Relaxed structures: Mg5Zn2O7

A uniaxial stress strained Mg5Zn2O7 along [11-20]. Positive strain is tensile. Indices refer to the conventional cell of the ordered crystal (R-3m). On the cubic axes of the simpler crystal in which Mg and Zn aren't told apart, [11-20] is of the type <110>. The atoms and the rest of the lattice relaxed, so that the only stress is the imposed one.

Mg5Zn2O7 (R-3m), -0.75% uniaxial strain along [11-20], relaxed in PBEsol (VASP):
{"group": "C2/m", "cell": {"a": 5.196, "b": 2.971, "c": 17.158, "beta": 95.66}, "sites": [["Mg", "2d", 0, 0.5, 0.5], ["Mg", "4i", 0.143, 0.5, 0.9288], ["Mg", "4i", 0.214, 0, 0.6423], ["O", "2a", 0, 0, 0], ["O", "4i", 0.0698, 0.5, 0.7117], ["O", "4i", 0.1431, 0, 0.4289], ["O", "4i", 0.2129, 0.5, 0.1407], ["Zn", "4i", 0.0715, 0, 0.2145]]}

Mg5Zn2O7 (R-3m), -1.5% uniaxial strain along [11-20], relaxed in PBEsol (VASP):
{"group": "C2/m", "cell": {"a": 5.206, "b": 2.949, "c": 17.18, "beta": 95.54}, "sites": [["Mg", "2d", 0, 0.5, 0.5], ["Mg", "4i", 0.1429, 0.5, 0.9289], ["Mg", "4i", 0.2138, 0, 0.6422], ["O", "2a", 0, 0, 0], ["O", "4i", 0.0691, 0.5, 0.7117], ["O", "4i", 0.1432, 0, 0.4289], ["O", "4i", 0.2123, 0.5, 0.1406], ["Zn", "4i", 0.0717, 0, 0.2145]]}

Mg5Zn2O7 (R-3m), -2.25% uniaxial strain along [11-20], relaxed in PBEsol (VASP):
{"group": "C2/m", "cell": {"a": 5.217, "b": 2.926, "c": 17.203, "beta": 95.43}, "sites": [["Mg", "2d", 0, 0.5, 0.5], ["Mg", "4i", 0.1429, 0.5, 0.9289], ["Mg", "4i", 0.2138, 0, 0.6422], ["O", "2a", 0, 0, 0], ["O", "4i", 0.0684, 0.5, 0.7116], ["O", "4i", 0.1433, 0, 0.429], ["O", "4i", 0.2117, 0.5, 0.1405], ["Zn", "4i", 0.0717, 0, 0.2145]]}

Mg5Zn2O7 (R-3m), -2.25% uniaxial strain along [11-20], other dimensions held, relaxed in PBEsol (VASP):
{"group": "C2/m", "cell": {"a": 5.185, "b": 2.926, "c": 17.137, "beta": 95.79}, "sites": [["Mg", "2d", 0, 0.5, 0.5], ["Mg", "4i", 0.1427, 0.5, 0.9289], ["Mg", "4i", 0.2144, 0, 0.6421], ["O", "2a", 0, 0, 0], ["O", "4i", 0.0699, 0.5, 0.7115], ["O", "4i", 0.143, 0, 0.429], ["O", "4i", 0.2128, 0.5, 0.1405], ["Zn", "4i", 0.0715, 0, 0.2145]]}
